Relaxed structures: SnTe

In SnTe, one Sn atom in 16 was replaced by Mg, Ti or W. All runs used one cell of 32 atoms, in which the atoms and the lattice relaxed.

Mg substituting for Sn in SnTe (Fm-3m), 1 in 16, relaxed in r2SCAN:
{"group": "Im-3m", "cell": {"a": 12.696}, "sites": [["Mg", "2a", 0, 0, 0], ["Sn", "6b", 0, 0, 0.5], ["Sn", "24h", 0, 0.2492, 0.2492], ["Te", "8c", 0.25, 0.25, 0.25], ["Te", "12d", 0, 0.25, 0.5], ["Te", "12e", 0, 0, 0.2416]]}

Mg substituting for Sn in SnTe (Fm-3m), 1 in 16, relaxed in PBEsol:
{"group": "Im-3m", "cell": {"a": 12.54}, "sites": [["Mg", "2a", 0, 0, 0], ["Sn", "6b", 0, 0, 0.5], ["Sn", "24h", 0, 0.2493, 0.2493], ["Te", "8c", 0.25, 0.25, 0.25], ["Te", "12d", 0, 0.25, 0.5], ["Te", "12e", 0, 0, 0.2422]]}

Mg substituting for Sn in SnTe (Fm-3m), 1 in 16, relaxed in r2SCAN+rVV10:
{"group": "Im-3m", "cell": {"a": 12.619}, "sites": [["Mg", "2a", 0, 0, 0], ["Sn", "6b", 0, 0, 0.5], ["Sn", "24h", 0, 0.2493, 0.2493], ["Te", "8c", 0.25, 0.25, 0.25], ["Te", "12d", 0, 0.25, 0.5], ["Te", "12e", 0, 0, 0.2418]]}

Ti substituting for Sn in SnTe (Fm-3m), 1 in 16, spin-polarized, relaxed in r2SCAN:
{"group": "Im-3m", "cell": {"a": 12.672}, "sites": [["Sn", "6b", 0, 0, 0.5], ["Sn", "24h", 0, 0.2491, 0.2491], ["Te", "8c", 0.25, 0.25, 0.25], ["Te", "12d", 0, 0.25, 0.5], ["Te", "12e", 0, 0, 0.2372], ["Ti", "2a", 0, 0, 0]]}

Ti substituting for Sn in SnTe (Fm-3m), 1 in 16, spin-polarized, relaxed in PBEsol:
{"group": "Im-3m", "cell": {"a": 12.505}, "sites": [["Sn", "6b", 0, 0, 0.5], ["Sn", "24h", 0, 0.2492, 0.2492], ["Te", "8c", 0.25, 0.25, 0.25], ["Te", "12d", 0, 0.25, 0.5], ["Te", "12e", 0, 0, 0.2331], ["Ti", "2a", 0, 0, 0]]}

Ti substituting for Sn in SnTe (Fm-3m), 1 in 16, spin-polarized, relaxed in r2SCAN+rVV10:
{"group": "Im-3m", "cell": {"a": 12.594}, "sites": [["Sn", "6b", 0, 0, 0.5], ["Sn", "24h", 0, 0.2491, 0.2491], ["Te", "8c", 0.25, 0.25, 0.25], ["Te", "12d", 0, 0.25, 0.5], ["Te", "12e", 0, 0, 0.2371], ["Ti", "2a", 0, 0, 0]]}

W substituting for Sn in SnTe (Fm-3m), 1 in 16, spin-polarized, relaxed in r2SCAN:
{"group": "Im-3m", "cell": {"a": 12.659}, "sites": [["Sn", "6b", 0, 0, 0.5], ["Sn", "24h", 0, 0.2492, 0.2492], ["Te", "8c", 0.25, 0.25, 0.25], ["Te", "12d", 0, 0.25, 0.5], ["Te", "12e", 0, 0, 0.2283], ["W", "2a", 0, 0, 0]]}

W substituting for Sn in SnTe (Fm-3m), 1 in 16, spin-polarized, relaxed in PBEsol (doubtful):
{"group": "Im-3m", "cell": {"a": 12.488}, "sites": [["Sn", "6b", 0, 0, 0.5], ["Sn", "24h", 0, 0.2492, 0.2492], ["Te", "8c", 0.25, 0.25, 0.25], ["Te", "12d", 0, 0.25, 0.5], ["Te", "12e", 0, 0, 0.2252], ["W", "2a", 0, 0, 0]]}

W substituting for Sn in SnTe (Fm-3m), 1 in 16, spin-polarized, relaxed in r2SCAN+rVV10:
{"group": "Im-3m", "cell": {"a": 12.581}, "sites": [["Sn", "6b", 0, 0, 0.5], ["Sn", "24h", 0, 0.2492, 0.2492], ["Te", "8c", 0.25, 0.25, 0.25], ["Te", "12d", 0, 0.25, 0.5], ["Te", "12e", 0, 0, 0.229], ["W", "2a", 0, 0, 0]]}
